Relaxed structures: CoNiB2

A uniaxial stress strained CoNiB2 along [100]. Positive strain is tensile. Indices refer to the conventional cell of the ordered crystal (Pmn21). The atoms and the rest of the lattice relaxed, so that the only stress is the imposed one.

CoNiB2 (Pmn21), -0.5% uniaxial strain along [100], relaxed in PBE (VASP):
{"group": "Pmn2_1", "cell": {"a": 2.969, "b": 5.444, "c": 3.92}, "sites": [["B", "2a", 0, 0.2264, 0.6198], ["B", "2a", 0, 0.7097, 0.8794], ["Co", "2a", 0, 0.5734, 0.3802], ["Ni", "2a", 0, 0.0683, 0.1206]]}

CoNiB2 (Pmn21), -1% uniaxial strain along [100], relaxed in PBE (VASP):
{"group": "Pmn2_1", "cell": {"a": 2.954, "b": 5.456, "c": 3.924}, "sites": [["B", "2a", 0, 0.2264, 0.6199], ["B", "2a", 0, 0.7095, 0.8791], ["Co", "2a", 0, 0.5736, 0.3803], ["Ni", "2a", 0, 0.0683, 0.1207]]}

CoNiB2 (Pmn21), -1.5% uniaxial strain along [100], relaxed in PBE (VASP):
{"group": "Pmn2_1", "cell": {"a": 2.939, "b": 5.468, "c": 3.929}, "sites": [["B", "2a", 0, 0.2263, 0.6201], ["B", "2a", 0, 0.7093, 0.8787], ["Co", "2a", 0, 0.5737, 0.3804], ["Ni", "2a", 0, 0.0683, 0.1208]]}

CoNiB2 (Pmn21), -1.5% uniaxial strain along [100], other dimensions held, relaxed in PBE (VASP):
{"group": "Pmn2_1", "cell": {"a": 2.939, "b": 5.432, "c": 3.915}, "sites": [["B", "2a", 0, 0.226, 0.6204], ["B", "2a", 0, 0.7095, 0.8786], ["Co", "2a", 0, 0.5737, 0.3804], ["Ni", "2a", 0, 0.0683, 0.1207]]}
